Relaxed structures: BaPdGe3

In BaPdGe3, a fraction x of the Ba atoms was replaced by Sr. Every composition used one cell of 10 atoms with 2 of these sites, and the atoms and the lattice relaxed.

BaPdGe3 (Fmm2), relaxed in LDA (GPAW):
{"group": "Fmm2", "cell": {"a": 6.366, "b": 6.375, "c": 10.167}, "sites": [["Ba", "4a", 0, 0, 0.0013], ["Ge", "4a", 0, 0, 0.6027], ["Ge", "8b", 0.25, 0.25, 0.2486], ["Pd", "4a", 0, 0, 0.3545]]}

BaSrPd2Ge6 (Amm2), relaxed in LDA (GPAW):
{"group": "Amm2", "cell": {"a": 6.313, "b": 6.32, "c": 10.097}, "sites": [["Ba", "2b", 0.5, 0, 0.4997], ["Ge", "2a", 0, 0, 0.3998], ["Ge", "2b", 0.5, 0, 0.8968], ["Ge", "8f", 0.2469, 0.2472, 0.2518], ["Pd", "2a", 0, 0, 0.6453], ["Pd", "2b", 0.5, 0, 0.1428], ["Sr", "2a", 0, 0, 0.997]]}

BaSrPd2Ge6 (Amm2), relaxed in SCAN+rVV10 (VASP):
{"group": "Amm2", "cell": {"a": 6.359, "b": 6.371, "c": 10.197}, "sites": [["Ba", "2b", 0.5, 0, 0.4999], ["Ge", "2a", 0, 0, 0.3998], ["Ge", "2b", 0.5, 0, 0.8978], ["Ge", "8f", 0.2465, 0.247, 0.2514], ["Pd", "2a", 0, 0, 0.6451], ["Pd", "2b", 0.5, 0, 0.143], ["Sr", "2a", 0, 0, 0.9976]]}

BaSrPd2Ge6 (Amm2), relaxed in r2SCAN (our DFT code):
{"group": "Amm2", "cell": {"a": 6.423, "b": 6.422, "c": 10.303}, "sites": [["Ba", "2b", 0.5, 0, 0.501], ["Ge", "2a", 0, 0, 0.3985], ["Ge", "2b", 0.5, 0, 0.8947], ["Ge", "8f", 0.2457, 0.2462, 0.2519], ["Pd", "2a", 0, 0, 0.6459], ["Pd", "2b", 0.5, 0, 0.1432], ["Sr", "2a", 0, 0, 0.9975]]}

BaSrPd2Ge6 (Amm2), relaxed in HSE06 (our DFT code):
{"group": "Amm2", "cell": {"a": 6.393, "b": 6.379, "c": 10.371}, "sites": [["Ba", "2b", 0.5, 0, 0.5002], ["Ge", "2a", 0, 0, 0.3992], ["Ge", "2b", 0.5, 0, 0.8961], ["Ge", "8f", 0.2466, 0.2468, 0.252], ["Pd", "2a", 0, 0, 0.6448], ["Pd", "2b", 0.5, 0, 0.1424], ["Sr", "2a", 0, 0, 0.9979]]}

SrPdGe3 (Fmm2), relaxed in LDA (GPAW):
{"group": "Fmm2", "cell": {"a": 6.244, "b": 6.259, "c": 10.054}, "sites": [["Ge", "4a", 0, 0, 0.6004], ["Ge", "8b", 0.25, 0.25, 0.2477], ["Pd", "4a", 0, 0, 0.3577], ["Sr", "4a", 0, 0, 0.0021]]}

SrPdGe3 (Fmm2), relaxed in SCAN+rVV10 (VASP):
{"group": "Fmm2", "cell": {"a": 6.286, "b": 6.306, "c": 10.146}, "sites": [["Ge", "4a", 0, 0, 0.5999], ["Ge", "8b", 0.25, 0.25, 0.2483], ["Pd", "4a", 0, 0, 0.3577], ["Sr", "4a", 0, 0, 0.0014]]}
